Relaxed structures: Sc3SeS2

Films of Sc3SeS2 with (001) faces were cut to different thicknesses. Each has the bulk's composition, and bare surfaces. Indices refer to the conventional cell of the ordered crystal (Immm). On the cubic axes of the simpler crystal in which S and Se aren't told apart, (001) is of the type {110}. The in-plane lattice was held at the bulk's, and all atoms relaxed.

Sc3SeS2 (Immm), relaxed in PBEsol:
{"group": "Immm", "cell": {"a": 3.695, "b": 5.232, "c": 11.115}, "sites": [["S", "4j", 0, 0.5, 0.3372], ["Sc", "2a", 0, 0, 0], ["Sc", "4i", 0, 0, 0.3195], ["Se", "2d", 0, 0.5, 0]]}

Sc3SeS2 (Immm), relaxed in r2SCAN+SOC:
{"group": "Immm", "cell": {"a": 3.744, "b": 5.295, "c": 11.241}, "sites": [["S", "4j", 0, 0.5, 0.3368], ["Sc", "2a", 0, 0, 0], ["Sc", "4i", 0, 0, 0.3194], ["Se", "2d", 0, 0.5, 0]]}

The (001) surface of Sc3SeS2 (Immm), 5.6 Å film, relaxed in r2SCAN:
6
Lattice="5.2948 0 0 0 3.7438 0 0 0 17.0132" pbc="T T F"
S 2.647 0 6.614
Sc 0 0 6.785
Se 0 1.872 8.507
Sc 2.647 1.872 8.507
Sc 0 0 10.228
S 2.647 0 10.399

The (001) surface of Sc3SeS2 (Immm), 5.6 Å film, relaxed in PBEsol:
6
Lattice="5.2321 0 0 0 3.6955 0 0 0 17.0132" pbc="T T F"
S 2.616 0 6.62
Sc 0 0 6.796
Se 0 1.848 8.507
Sc 2.616 1.848 8.507
Sc 0 0 10.217
S 2.616 0 10.393

The (001) surface of Sc3SeS2 (Immm), 5.6 Å film, relaxed in r2SCAN+SOC:
6
Lattice="5.2946 0 0 0 3.744 0 0 0 17.0132" pbc="T T F"
S 2.647 0 6.614
Sc 0 0 6.784
Se 0 1.872 8.507
Sc 2.647 1.872 8.507
Sc 0 0 10.229
S 2.647 0 10.399

The (001) surface of Sc3SeS2 (Immm), 11.1 Å film, relaxed in r2SCAN:
12
Lattice="5.2948 0 0 0 3.7438 0 0 0 22.5708" pbc="T T F"
S 2.647 0 6.54
Sc 0 0 6.79
Sc 2.647 1.872 8.34
Se 0 1.872 8.545
S 2.647 0 10.289
Sc 0 0 10.438
Sc 2.647 1.872 12.133
S 0 1.872 12.282
Se 2.647 0 14.026
Sc 0 0 14.231
Sc 2.647 1.872 15.781
S 0 1.872 16.031

The (001) surface of Sc3SeS2 (Immm), 11.1 Å film, relaxed in PBEsol:
12
Lattice="5.2321 0 0 0 3.6955 0 0 0 22.5708" pbc="T T F"
S 2.616 0 6.577
Sc 0 0 6.844
Sc 2.616 1.848 8.385
Se 0 1.848 8.589
S 2.616 0 10.288
Sc 0 0 10.474
Sc 2.616 1.848 12.097
S 0 1.848 12.283
Se 2.616 0 13.982
Sc 0 0 14.186
Sc 2.616 1.848 15.727
S 0 1.848 15.993

The (001) surface of Sc3SeS2 (Immm), 11.1 Å film, relaxed in r2SCAN+SOC:
12
Lattice="5.2946 0 0 0 3.744 0 0 0 22.5708" pbc="T T F"
S 2.647 0 6.54
Sc 0 0 6.789
Sc 2.647 1.872 8.34
Se 0 1.872 8.544
S 2.647 0 10.289
Sc 0 0 10.438
Sc 2.647 1.872 12.133
S 0 1.872 12.282
Se 2.647 0 14.027
Sc 0 0 14.231
Sc 2.647 1.872 15.782
S 0 1.872 16.031

The (001) surface of Sc3SeS2 (Immm), 16.7 Å film, relaxed in r2SCAN:
18
Lattice="5.2948 0 0 0 3.7438 0 0 0 28.1285" pbc="T T F"
S 2.647 0 6.524
Sc 0 0 6.753
Sc 2.647 1.872 8.342
Se 0 1.872 8.506
S 2.647 0 10.276
Sc 0 0 10.422
Sc 2.647 1.872 12.095
S 0 1.872 12.226
Sc 0 0 14.064
Se 2.647 0 14.064
S 0 1.872 15.903
Sc 2.647 1.872 16.033
Sc 0 0 17.707
S 2.647 0 17.853
Se 0 1.872 19.623
Sc 2.647 1.872 19.787
Sc 0 0 21.376
S 2.647 0 21.604

The (001) surface of Sc3SeS2 (Immm), 16.7 Å film, relaxed in PBEsol:
18
Lattice="5.2321 0 0 0 3.6955 0 0 0 28.1285" pbc="T T F"
S 2.616 0 6.594
Sc 0 0 6.836
Sc 2.616 1.848 8.422
Se 0 1.848 8.576
S 2.616 0 10.309
Sc 0 0 10.479
Sc 2.616 1.848 12.094
S 0 1.848 12.253
Sc 0 0 14.064
Se 2.616 0 14.064
S 0 1.848 15.876
Sc 2.616 1.848 16.034
Sc 0 0 17.649
S 2.616 0 17.82
Se 0 1.848 19.552
Sc 2.616 1.848 19.706
Sc 0 0 21.292
S 2.616 0 21.535

The (001) surface of Sc3SeS2 (Immm), 16.7 Å film, relaxed in r2SCAN+SOC:
18
Lattice="5.2946 0 0 0 3.744 0 0 0 28.1285" pbc="T T F"
S 2.647 0 6.524
Sc 0 0 6.75
Sc 2.647 1.872 8.343
Se 0 1.872 8.505
S 2.647 0 10.275
Sc 0 0 10.423
Sc 2.647 1.872 12.091
S 0 1.872 12.226
Sc 0 0 14.064
Se 2.647 0 14.064
S 0 1.872 15.903
Sc 2.647 1.872 16.037
Sc 0 0 17.706
S 2.647 0 17.854
Se 0 1.872 19.623
Sc 2.647 1.872 19.786
Sc 0 0 21.378
S 2.647 0 21.604

The (001) surface of Sc3SeS2 (Immm), 22.2 Å film, relaxed in r2SCAN:
24
Lattice="5.2948 0 0 0 3.7438 0 0 0 33.6861" pbc="T T F"
S 2.647 0 6.499
Sc 0 0 6.702
Sc 2.647 1.872 8.348
Se 0 1.872 8.465
S 2.647 0 10.231
Sc 0 0 10.387
Sc 2.647 1.872 11.997
S 0 1.872 12.208
Se 2.647 0 14.013
Sc 0 0 14.101
S 0 1.872 15.891
Sc 2.647 1.872 16.034
Sc 0 0 17.652
S 2.647 0 17.795
Sc 2.647 1.872 19.585
Se 0 1.872 19.673
S 2.647 0 21.478
Sc 0 0 21.689
Sc 2.647 1.872 23.299
S 0 1.872 23.455
Se 2.647 0 25.221
Sc 0 0 25.338
Sc 2.647 1.872 26.984
S 0 1.872 27.187

The (001) surface of Sc3SeS2 (Immm), 22.2 Å film, relaxed in PBEsol:
24
Lattice="5.2321 0 0 0 3.6955 0 0 0 33.6861" pbc="T T F"
S 2.616 0 6.592
Sc 0 0 6.825
Sc 2.616 1.848 8.438
Se 0 1.848 8.572
S 2.616 0 10.294
Sc 0 0 10.478
Sc 2.616 1.848 12.045
S 0 1.848 12.268
Se 2.616 0 14.041
Sc 0 0 14.125
S 0 1.848 15.9
Sc 2.616 1.848 16.039
Sc 0 0 17.647
S 2.616 0 17.786
Se 0 1.848 19.645
Sc 2.616 1.848 19.561
S 2.616 0 21.418
Sc 0 0 21.642
Sc 2.616 1.848 23.208
S 0 1.848 23.392
Se 2.616 0 25.114
Sc 0 0 25.248
Sc 2.616 1.848 26.861
S 0 1.848 27.094

The (001) surface of Sc3SeS2 (Immm), 22.2 Å film, relaxed in r2SCAN+SOC:
24
Lattice="5.2946 0 0 0 3.744 0 0 0 33.6861" pbc="T T F"
S 2.647 0 6.497
Sc 0 0 6.703
Sc 2.647 1.872 8.342
Se 0 1.872 8.466
S 2.647 0 10.23
Sc 0 0 10.389
Sc 2.647 1.872 11.999
S 0 1.872 12.208
Se 2.647 0 14.014
Sc 0 0 14.097
S 0 1.872 15.891
Sc 2.647 1.872 16.034
Sc 0 0 17.652
S 2.647 0 17.796
Sc 2.647 1.872 19.589
Se 0 1.872 19.672
S 2.647 0 21.478
Sc 0 0 21.687
Sc 2.647 1.872 23.297
S 0 1.872 23.456
Se 2.647 0 25.22
Sc 0 0 25.344
Sc 2.647 1.872 26.983
S 0 1.872 27.189
